Au2P2Se3S (Cm)

Au2P2Se3S was derived from AuPS2 (Pm) by replacing 75% of the S by Se in an ordered pattern.

Structure relaxed by r2SCAN+D3(BJ) in our DFT code. Relaxed separately: rVV10 (our DFT code).

Computing times, on virtual CPUs of a shared AMD EPYC server
Method | k-points | One run
r2SCAN+D3(BJ) (our DFT code) | 7×7×7 | 3.1 min on 1 CPU
rVV10 (our DFT code) | 7×7×7 | 2.2 min on 1 CPU
MS-B86bl (VASP) | 7×7×7 | not given
HSE06+D3(BJ) (VASP) | 6×6×6 | not given
One run is the wall time to compute the 8-atom cell from scratch, at fixed geometry with those k-points, plus any analysis of its bands, orbitals and charges, which differs between methods. HSE06+D3(BJ) (VASP) takes its exact exchange from every second k-point along each axis.

The formation energy's elemental references include orthorhombic P and the S8 molecule. The density of states is a broadened average over interpolated bands, and can be 20% or more from the value at the Fermi level itself.

The crystal is monoclinic (Cm). Its primitive cell in POSCAR format:
Au2P2Se3S
1.0
-3.6644 0 4.9736
2.0191 -3.3535 4.9992
2.0191 3.3535 4.9992
P Se S Au
2 3 1 2
Direct
0.6647 0.729 0.7407
0.6647 0.2407 0.229
0.3109 0.2381 0.2397
0.3109 0.7397 0.7381
0.6708 0.1298 0.6298
0.6659 0.6158 0.1158
0.9951 0.0038 0.9984
0.9951 0.4984 0.5038

Property | r2SCAN+D3(BJ) | rVV10
Formation energy (eV/atom) | −0.060 | −0.018
Volume per atom (Å³) | 23.78 | 24.75
Density of states within 0.4 eV of E_F (states/eV per atom) | 0.13 | 0.22

It has no band gap in r2SCAN+D3(BJ), and the states at the Fermi level are mainly Se p.

At 0 K, r2SCAN+D3(BJ) finds it unstable, with imaginary vibration at the zone centre (down to 51i cm⁻¹).